Relaxed structures: PbSn3S4

One point defect at a time was put into PbSn3S4: S vacancy (site 2 of 4); Sn vacancy (site 1 of 3); Pb interstitial. The perfect cell has 32 atoms. Its lattice was held, and the atoms relaxed.

A neutral S vacancy (site 2 of 4) in PbSn3S4 (Pm), 32-atom cell, relaxed in r2SCAN+rVV10:
31
Lattice="3.2382 0 7.7583 -6.2241 8.1294 0.0162 -6.2241 -8.1294 0.0162" pbc="T T T"
Pb -0.024 0 0.044
Pb -6.304 -4.106 0.07
Pb -6.304 4.106 0.07
Sn -3.084 -1.865 0.247
Sn -3.084 1.865 0.247
Sn -9.095 -2.002 0.418
Sn -9.095 2.002 0.418
S -5.102 -6.11 1.715
S -5.129 -2.066 1.712
S -5.129 2.066 1.712
S -5.102 6.11 1.715
S -2.189 0 2.731
S -2.117 -4.025 2.778
S -8.382 0 2.775
S -2.117 4.025 2.778
Sn -4.501 -4.061 3.907
Sn -10.728 0 3.885
Sn -4.543 0 3.912
Sn -4.501 4.061 3.907
Sn -7.405 -2.051 4.301
Sn -1.22 -2.031 4.265
Sn -1.22 2.031 4.265
Sn -7.405 2.051 4.301
S -3.479 -6.087 5.474
S -3.516 -2.031 5.471
S -3.516 2.031 5.471
S -3.479 6.087 5.474
S -0.564 -4.055 6.639
S -0.564 4.055 6.639
S -6.731 0 6.662
Pb -2.708 0 7.694

A neutral S vacancy (site 2 of 4) in PbSn3S4 (Pm), 32-atom cell, relaxed in rVV10:
31
Lattice="3.4489 0 7.7911 -6.4369 8.3275 -0.0639 -6.4369 -8.3275 -0.0639" pbc="T T T"
Pb -6.456 -4.199 0.006
Pb -6.456 4.199 0.006
Pb 0.009 0 0.072
Sn -3.173 -1.926 0.224
Sn -3.173 1.926 0.224
Sn -9.414 -2.051 0.271
Sn -9.414 2.051 0.271
S -5.279 -6.257 1.679
S -5.308 -2.104 1.674
S -5.308 2.104 1.674
S -5.279 6.257 1.679
S -8.654 0 2.612
S -2.226 0 2.645
S -2.148 -4.124 2.688
S -2.148 4.124 2.688
Sn -11.034 0 3.763
Sn -4.579 -4.155 3.872
Sn -4.618 0 3.884
Sn -4.579 4.155 3.872
Sn -7.658 -2.096 4.184
Sn -1.231 -2.085 4.218
Sn -7.658 2.096 4.184
Sn -1.231 2.085 4.218
S -3.57 -6.237 5.478
S -3.572 -2.075 5.471
S -3.572 2.075 5.471
S -3.57 6.237 5.478
S -6.879 0 6.513
S -0.467 -4.147 6.564
S -0.467 4.147 6.564
Pb -2.649 0 7.647

A neutral Sn vacancy (site 1 of 3) in PbSn3S4 (Pm), 32-atom cell, relaxed in r2SCAN+rVV10:
31
Lattice="3.2382 0 7.7583 -6.2241 8.1294 0.0162 -6.2241 -8.1294 0.0162" pbc="T T T"
Pb -6.287 0 0.089
Sn -2.903 -2.006 0.318
Sn -2.903 2.006 0.318
Sn -9.276 -1.974 0.617
Sn -9.276 1.974 0.617
S -5.278 -6.118 1.692
S -5.035 -1.97 1.657
S -5.035 1.97 1.657
S -5.278 6.118 1.692
S -8.172 0 2.588
S -2.146 -4.18 2.712
S -2.146 4.18 2.712
S -2.058 0 2.808
Sn -4.513 0 3.777
Sn -4.511 -4.106 3.955
Sn -4.511 4.106 3.955
Sn -7.527 -1.97 4.259
Sn -1.18 -2.03 4.292
Sn -7.527 1.97 4.259
Sn -1.18 2.03 4.292
S -3.486 -2.072 5.416
S -3.486 2.072 5.416
S -3.492 -6.004 5.507
S -3.492 6.004 5.507
S -0.519 0 6.497
S -0.425 -4.135 6.692
S -6.689 0 6.675
S -0.425 4.135 6.692
Pb -3.034 -4.132 7.712
Pb 3.153 0 7.724
Pb -3.034 4.132 7.712

A neutral Sn vacancy (site 1 of 3) in PbSn3S4 (Pm), 32-atom cell, relaxed in rVV10:
31
Lattice="3.4489 0 7.7911 -6.4369 8.3275 -0.0639 -6.4369 -8.3275 -0.0639" pbc="T T T"
Pb -6.433 0 0.002
Sn -3.019 -2.076 0.284
Sn -3.019 2.076 0.284
Sn -9.593 -2.032 0.463
Sn -9.593 2.032 0.463
S -5.222 -2.043 1.617
S -5.222 2.043 1.617
S -5.436 -6.261 1.655
S -5.436 6.261 1.655
S -8.414 0 2.443
S -2.14 -4.282 2.641
S -2.14 4.282 2.641
S -2.092 0 2.705
Sn -4.592 0 3.768
Sn -4.589 -4.216 3.906
Sn -4.589 4.216 3.906
Sn -7.801 -2 4.177
Sn -7.801 2 4.177
Sn -1.19 -2.052 4.261
Sn -1.19 2.052 4.261
S -3.559 -2.102 5.416
S -3.559 2.102 5.416
S -3.591 -6.176 5.507
S -3.591 6.176 5.507
S -6.814 0 6.5
S -0.392 0 6.454
S -0.343 -4.235 6.595
S -0.343 4.235 6.595
Pb -2.994 -4.22 7.703
Pb -2.994 4.22 7.703
Pb 3.401 0 7.789

A neutral Pb interstitial in PbSn3S4 (Pm), 32-atom cell, relaxed in r2SCAN+rVV10:
33
Lattice="3.2382 0 7.7583 -6.2241 8.1294 0.0162 -6.2241 -8.1294 0.0162" pbc="T T T"
Sn -2.858 2.252 0.439
Sn -9.083 1.936 0.455
Sn -3.015 -1.971 0.709
Sn -9.041 -1.971 0.963
S -5.253 6.159 1.591
S -5.092 -6.1 1.729
S -5.331 -1.971 1.719
S -5.092 2.158 1.729
S -2.257 -3.889 2.657
S -2.257 -0.053 2.657
S -2.324 4.255 2.739
S -8.548 -0.067 2.755
Sn -4.607 -4.278 3.619
Sn -4.607 0.337 3.619
Sn -0.974 -1.971 3.934
Sn 1.501 0.099 3.858
Sn -4.723 4.088 3.874
Sn -7.858 -1.971 4.341
Sn -7.325 2.031 4.73
Sn -1.101 2.157 4.713
S -3.601 -6.03 5.382
S -3.601 2.088 5.382
S -3.833 6.159 5.548
Pb -5.135 -1.971 5.6
S -2.515 -1.971 5.888
S -7.037 0.19 6.627
S -0.408 0.372 6.642
S -0.813 3.998 6.611
S -6.633 3.816 6.658
Pb -2.969 -4.059 7.691
Pb -2.969 0.118 7.691
Pb 2.956 0.044 7.757
Pb -3.268 4.144 7.774

A neutral Pb interstitial in PbSn3S4 (Pm), 32-atom cell, relaxed in rVV10:
33
Lattice="3.4489 0 7.7911 -6.4369 8.3275 -0.0639 -6.4369 -8.3275 -0.0639" pbc="T T T"
Pb -6.42 -4.152 -0.056
Pb -6.42 0.115 -0.056
Pb -0.211 0.05 0.05
Pb -6.648 4.24 -0.014
Sn -9.399 2.025 0.264
Sn -2.962 2.265 0.328
Sn -3.141 -2.019 0.484
Sn -9.389 -2.019 0.812
S -5.402 6.309 1.583
S -5.247 -6.25 1.682
S -5.448 -2.019 1.706
S -5.247 2.213 1.682
S -2.236 -4.017 2.64
S -8.79 -0.037 2.608
S -2.236 -0.02 2.64
S -2.353 4.327 2.672
Sn -4.634 -4.401 3.564
Sn -4.634 0.363 3.564
Sn -4.816 4.193 3.899
Sn -1.016 -2.019 3.955
Sn 1.621 0.097 3.963
Sn -8.081 -2.019 4.193
Sn -7.603 2.087 4.481
Sn -1.166 2.203 4.545
S -3.652 -6.187 5.414
S -3.652 2.149 5.414
Pb -5.303 -2.019 5.482
S -3.885 6.309 5.552
S -2.678 -2.019 5.886
S -7.162 0.21 6.482
S -6.812 3.992 6.53
S -0.725 4.08 6.545
S -0.375 0.298 6.594
